Monoclinic K2Na2ZrS3Se from first principles

This crystal was derived from Cs2Ag2ZrS3Se (P1) by replacing Ag by Na, then replacing Cs by K.

r2SCAN: meta-GGA DFT (our DFT code), gave the structure
HSE06: hybrid DFT (VASP), at the r2SCAN geometry
PBEsol: plane-wave DFT (our DFT code), relaxed for itself

Computing times, on virtual CPUs of a shared AMD EPYC server
Method | k-points | One run
r2SCAN (our DFT code) | 4×4×4 | 1.8 min on 1 CPU
PBEsol (our DFT code) | 4×4×4 | 52 s on 1 CPU
SCAN (VASP) | 4×4×4 | not given
HSE06 (VASP) | 2×2×2 | not given
DD-r2SCANH (VASP) | 2×2×2 | not given
One run is the wall time to compute the 9-atom cell from scratch, at fixed geometry with those k-points, plus any analysis of its bands, orbitals and charges, which differs between methods. One run of DD-r2SCANH (VASP) leaves out the run for its permittivity.

An atom moved by 0.8 Å as the cell relaxed, so its bonds may not be those that it was built with. The cell's proportions changed by 32% as it relaxed. The formation energy's elemental references include the S8 molecule.

Property | Method and value
Band gap (eV) | r2SCAN gives 3.45, HSE06 gives 3.92, PBEsol gives 2.97
Formation energy (eV/atom) | r2SCAN gives −1.525, PBEsol gives −1.290
Volume per atom (Å³) | r2SCAN gives 35.38, PBEsol gives 34.67
Mean static permittivity | r2SCAN gives 5.0, PBEsol gives 5.3
Bulk modulus (GPa) | PBEsol gives 16
Harmonic-mean electron mass (m_e) | r2SCAN gives 0.794, PBEsol gives 0.671

In r2SCAN the gap is indirect; the valence edge is mainly S p and Se p. The hybrid DD-r2SCANH in the program VASP disagrees on the band gap, giving 5.39 eV.

At 0 K, r2SCAN finds no imaginary vibration at the zone centre.

The crystal is monoclinic (Cm). Its primitive cell in extended XYZ format, in Å:
9
Lattice="6.7282 -0.019 1.5929 -0.099 6.9133 0.0613 1.649 3.5 7.2792" pbc="T T T"
S 3.656 3.509 5.752
S 7.573 7.582 6.73
S 1.55 3.525 2.469
Se 4.302 7.565 3.086
Zr 2.617 2.11 4.093
Na 5.994 2.157 4.951
Na 2.499 5.539 4.165
K 6.656 5.502 2.252
K 5.12 5.719 7.501